Relaxed structures: PbCd4S4Se

In PbCd4S4Se, every Pb atom was replaced by Mg, Sn or Hg. Each began in the structure of PbCd4S4Se, and the atoms and the lattice relaxed within its symmetry.

PbCd4S4Se (I-4m2), unstable to distortion according to a learned potential, relaxed in LDA (Quantum ESPRESSO):
{"group": "I-4m2", "cell": {"a": 4.165, "c": 30.125}, "sites": [["Cd", "4e", 0, 0, 0.199], ["Cd", "4e", 0, 0, 0.3931], ["Pb", "2a", 0, 0, 0], ["S", "4f", 0, 0.5, 0.061], ["S", "4f", 0, 0.5, 0.6529], ["Se", "2c", 0, 0.5, 0.25]]}

HgCd4S4Se (I-4m2), held on the lattice of PbCd4S4Se, relaxed in LDA (Quantum ESPRESSO):
{"group": "I-4m2", "cell": {"a": 4.165, "c": 30.124}, "sites": [["Cd", "4e", 0, 0, 0.1964], ["Cd", "4e", 0, 0, 0.4014], ["Hg", "2a", 0, 0, 0], ["S", "4f", 0, 0.5, 0.0499], ["S", "4f", 0, 0.5, 0.6474], ["Se", "2c", 0, 0.5, 0.25]]}
